Computed properties of LuAgMo2O8 (P-3m1)

LuAgMo2O8 was modelled from ScAgMo2O8 (P-3m1) by replacing Sc by Lu.

We optimised the atoms and lattice with plane-wave HSE06 in our DFT code, keeping the symmetry. We then ran mBEEF (VASP) on the result. For comparison we relaxed it with r2SCAN (our DFT code) and the machine-learned potential PET-MAD-S 1.6+D3(BJ).

Computing times, on virtual CPUs of a shared AMD EPYC server
Method | k-points | One run
HSE06 (our DFT code) | 5×5×4 | 46 s on 4 CPUs
r2SCAN (our DFT code) | 5×5×4 | 35 s on 1 CPU
mBEEF (VASP) | 5×5×4 | not given
r2SCAN+rVV10 (our DFT code) | 5×5×4 | 32 s on 1 CPU
DD-r2SCANH (VASP) | 3×3×2 | not given
HSE06+BSE (VASP) | 5×5×4 | not given
PET-MAD-S 1.6+D3(BJ) | n/a | under 1 s on 1 CPU
One run is the wall time to compute the 12-atom cell from scratch, at fixed geometry with those k-points, plus any analysis of its bands, orbitals and charges, which differs between methods. One run of DD-r2SCANH (VASP) leaves out the run for its permittivity. The time of a method with +BSE in its name includes its semilocal bands and screening, but not the run whose gap it borrows.

A machine-learned potential finds that this structure, once disturbed, distorts and gains at least 11 meV per atom. mBEEF is a meta-GGA that was fitted to molecules, solids and adsorption together. mBEEF typically makes a semiconductor's gap 0.5 eV too narrow.

Trigonal, P-3m1 (No. 164), with a = 5.922 Å, c = 6.674 Å
O 2d (2/3, 1/3, 0.043), 6i (0.1691, 0.3382, 0.296)
Lu 1b (0, 0, 1/2)
Mo 2d (1/3, 2/3, 0.211)
Ag 1a (0, 0, 0)

Lu has 6 O at 2.21 Å; Ag has 6 O at 2.63 Å; Mo has 4 O at 1.69 to 1.78 Å.

At 0 K, PBEsol in our DFT code finds it unstable, with imaginary vibration at the zone centre (down to 48i cm⁻¹).

Property | Method and value
Band gap (eV) | HSE06 gives 5.06, r2SCAN gives 3.50, mBEEF gives 3.76
Formation energy (eV/atom) | HSE06 gives −2.134, r2SCAN gives −2.271
Volume per atom (Å³) | HSE06 gives 16.89, r2SCAN gives 16.39, PET-MAD-S 1.6+D3(BJ) gives 16.16
Harmonic-mean electron mass (m_e) | HSE06 gives 1.914
Highest TO phonon at Γ (cm⁻¹) | PET-MAD-S 1.6+D3(BJ) gives 940

In HSE06 the gap is nearly direct. The hybrid DD-r2SCANH in the program VASP disagrees on the band gap, giving 6.52 eV.